Computed properties of AuIn2Sb2 (C2/c)

This crystal was modelled from AuSn2Sb2 (C2/c; itself made from AuSn4 by substitution) by replacing Sn by In.

How was it computed?
The DFT code relaxed the cell in PBEsol, with the DFT code's soft PAW datasets, plane waves to 420 eV, Gaussian smearing of 0.1 eV. A copy was also relaxed with the machine-learned potential PET-OMat-S.

Computing times, on virtual CPUs of a shared Intel Xeon (Granite Rapids) server
Method | k-points | One run
PBEsol | 6×5×6 | 3.9 min on 1 CPU
r2SCAN | 6×5×6 | 2.7 min on 1 CPU
PET-OMat-S | n/a | under 1 s on 1 CPU
One run is the wall time to compute the 10-atom cell from scratch, at fixed geometry with those k-points, plus any analysis of its bands, orbitals and charges, which differs between methods.

The density of states is a broadened average over interpolated bands, and can be 20% or more from the value at the Fermi level itself.

Where are the atoms?
The crystal is monoclinic (C2/c). Its primitive cell in fractional coordinates:
a, b, c = 6.405, 6.511, 6.709 Å; α, β, γ = 95.09°, 118.52°, 90°
In 0.9676 0.3858 0.752
In 0.2157 0.1142 0.248
In 0.7843 0.8858 0.752
In 0.0324 0.6142 0.248
Sb 0.5753 0.4364 0.2888
Sb 0.4247 0.5636 0.7112
Sb 0.2866 0.0636 0.7112
Sb 0.7134 0.9364 0.2888
Au 0.7484 0.25 0
Au 0.2516 0.75 0

What is known of its stability?
At 0 K, PET-OMat-S finds no imaginary vibration in a supercell of 80 atoms.

What does the calculation predict?
Property | Method and value
Formation energy (eV/atom) | PBEsol gives −0.084, PET-OMat-S gives −0.078
Volume per atom (Å³) | PBEsol gives 24.46, PET-OMat-S gives 25.79
Bulk modulus (GPa) | PET-OMat-S gives 58
Density of states at E_F (states/eV per atom) | PBEsol gives 0.38

It has no band gap in PBEsol.